Relaxed structures: Ru5Co2Ni

In Ru5Co2Ni, every Co atom was replaced by Cu, Ir or Pt. Each began in the structure of Ru5Co2Ni, and the atoms and the lattice relaxed within its symmetry.

Ru5Co2Ni (R-3m), spin-polarized, unstable to distortion according to a learned potential, relaxed in PBEsol (VASP):
{"group": "R-3m", "cell": {"a": 4.079, "c": 20.868}, "sites": [["Co", "6c", 0, 0, 0.2337], ["Ni", "3a", 0, 0, 0], ["Ru", "3b", 0, 0, 0.5], ["Ru", "6c", 0, 0, 0.1114], ["Ru", "6c", 0, 0, 0.3745]]}

Ru5Ir2Ni (R-3m), unstable to distortion according to a learned potential, relaxed in PBEsol (VASP):
{"group": "R-3m", "cell": {"a": 4.231, "c": 21.069}, "sites": [["Ir", "6c", 0, 0, 0.2347], ["Ni", "3a", 0, 0, 0], ["Ru", "3b", 0, 0, 0.5], ["Ru", "6c", 0, 0, 0.1089], ["Ru", "6c", 0, 0, 0.3704]]}

Ru5Pt2Ni (R-3m), spin-polarized, unstable to distortion according to a learned potential, relaxed in PBEsol (VASP):
{"group": "R-3m", "cell": {"a": 4.267, "c": 20.98}, "sites": [["Ni", "3a", 0, 0, 0], ["Pt", "6c", 0, 0, 0.2395], ["Ru", "3b", 0, 0, 0.5], ["Ru", "6c", 0, 0, 0.1112], ["Ru", "6c", 0, 0, 0.3708]]}

Ru5Ir2Ni (R-3m), held on the lattice of Ru5Co2Ni, relaxed in r2SCAN (VASP):
{"group": "R-3m", "cell": {"a": 4.187, "c": 20.567}, "sites": [["Ir", "6c", 0, 0, 0.2365], ["Ni", "3a", 0, 0, 0], ["Ru", "3b", 0, 0, 0.5], ["Ru", "6c", 0, 0, 0.1097], ["Ru", "6c", 0, 0, 0.3694]]}

Ru5Ir2Ni (R-3m), held on the lattice of Ru5Co2Ni, relaxed in PBEsol (VASP):
{"group": "R-3m", "cell": {"a": 4.078, "c": 20.872}, "sites": [["Ir", "6c", 0, 0, 0.2365], ["Ni", "3a", 0, 0, 0], ["Ru", "3b", 0, 0, 0.5], ["Ru", "6c", 0, 0, 0.1096], ["Ru", "6c", 0, 0, 0.3687]]}
